NbBPb2 (R3m)

This crystal was derived from VBGe2 (R3m; itself made from SiGe by substitution) by replacing V by Nb, then replacing Ge by Pb.

We optimised the atoms and lattice with plane-wave PBEsol in VASP, keeping the symmetry. For comparison we relaxed it with the machine-learned potential PET-OMat-S.

Computing times, on virtual CPUs of a shared server
Method | k-points | One run
PBEsol (VASP) | 13×13×13 | 5.2 min on 1 CPU
PET-OMat-S | n/a | under 1 s on 1 CPU
One run is the wall time to compute the 4-atom cell from scratch, at fixed geometry with those k-points, plus any analysis of its bands, orbitals and charges, which differs between methods.

The density of states is a broadened average over interpolated bands, and can be 20% or more from the value at the Fermi level itself. The Fermi velocity is from interpolated bands, which at times puts it 10 to 20% too low.

data_NbBPb2
_symmetry_space_group_name_H-M 'R3m'
_symmetry_Int_Tables_number 160
_cell_length_a 3.348
_cell_length_b 3.348
_cell_length_c 25.613
_cell_angle_alpha 90
_cell_angle_beta 90
_cell_angle_gamma 120
loop_
_atom_site_label
_atom_site_fract_x
_atom_site_fract_y
_atom_site_fract_z
B1 0 0 0.5776
Nb1 0 0 0.9529
Pb1 0 0 0.3826
Pb2 0 0 0.837

At 0 K, PET-OMat-S finds no imaginary vibration in a supercell of 64 atoms. In PBEsol it is unstable against its elements.

Formation energy (eV/atom): PBEsol gives 0.307, PET-OMat-S gives 0.349
Volume per atom (Å³): PBEsol gives 20.72, PET-OMat-S gives 24.38
Bulk modulus (GPa): PET-OMat-S gives 22
Density of states at E_F (states/eV per atom): PBEsol gives 0.51
Mean Fermi velocity (10⁵ m/s): PBEsol gives 4.8

It has no band gap in PBEsol, and the states at the Fermi level are mainly Nb d and Pb p.